Ca3AsPO7 (I4mm)

This crystal was derived from Ca3SbVO7 (I4mm; itself made from Sr3Ru2O7 by substitution) by replacing Sb by Bi, then replacing V by Ta, then replacing Bi by As, then replacing Ta by P.

Structure relaxed by PBE+D3(BJ) in the program VASP.

Computing times, on virtual CPUs of a shared server
Method | k-points | One run
PBE+D3(BJ) (VASP) | 7×7×7 | 3.7 min on 1 CPU
One run is the wall time to compute the 12-atom cell from scratch, at fixed geometry with those k-points, plus any analysis of its bands, orbitals and charges, which differs between methods.

A machine-learned potential finds that this structure, once disturbed, distorts and gains at least 390 meV per atom. The density of states is a broadened average over interpolated bands, and can be 20% or more from the value at the Fermi level itself. The formation energy's elemental references include orthorhombic P.

The crystal is tetragonal (I4mm). Its primitive cell in extended XYZ format, in Å:
12
Lattice="0 -3.8611 0 -3.8611 0 0 1.9306 -1.9306 -9.6248" pbc="T T T"
O -1.931 -3.861 -1.997
O 0 -1.931 -1.997
O 0 -1.931 -7.656
O -1.931 -3.861 -7.656
O 0 -3.861 -3.699
O 0 -3.861 -0.374
O -1.931 -1.931 -5.672
Ca -1.931 -1.931 -0.019
Ca 0 -3.861 -6.03
Ca -1.931 -1.931 -3.461
P 0 -3.861 -2
As -1.931 -1.931 -7.563

Method | Formation energy (eV/atom) | Volume per atom (Å³) | Density of states within 0.4 eV of E_F (states/eV per atom)
PBE+D3(BJ) | −2.223 | 11.96 | 0.10

It has no band gap in PBE+D3(BJ).